Crystal record: Au6Ag (C2/m)

The starting structure is that of Au (Fm-3m), with 1/7 of the Au replaced by Ag in one ordered arrangement.

The geometry is from PBEsol (VASP, 450 eV cutoff) under symmetry constraints. Values from the machine-learned potential PET-OMAD-S follow a separate relaxation.

Computing times, on virtual CPUs of a shared server
Method | k-points | One run
PBEsol (VASP) | 11×11×6 | 3.7 min on 2 CPUs
PET-OMAD-S | n/a | under 1 s on 1 CPU
One run is the wall time to compute the 7-atom cell from scratch, at fixed geometry with those k-points, plus any analysis of its bands, orbitals and charges, which differs between methods.

The density of states is a broadened average over interpolated bands, and can be 20% or more from the value at the Fermi level itself. A review of the runs doubts the density of states, as the k-mesh, or the interpolation on it, may be too coarse.

Property | PBEsol | PET-OMAD-S
Formation energy (eV/atom) | −0.027 | −0.019
Volume per atom (Å³) | 16.93 | 16.89
Bulk modulus (GPa) | n/a | 150
Density of states at E_F (states/eV per atom) | 0.26 | n/a
Highest phonon at Γ (cm⁻¹) | 149 | 144

It has no band gap in PBEsol.

At 0 K, PBEsol finds no imaginary vibration at the zone centre.

{"space_group": "C2/m (No. 12)", "abc_angstrom": [9.139, 4.078, 6.427], "angles": [90, 98.28, 90], "sites": [["Ag", "2a", 0, 0, 0], ["Au", "4i", 0.4284, 0, 0.2855], ["Au", "4i", 0.1428, 0, 0.4275], ["Au", "4i", 0.7136, 0, 0.1416]]}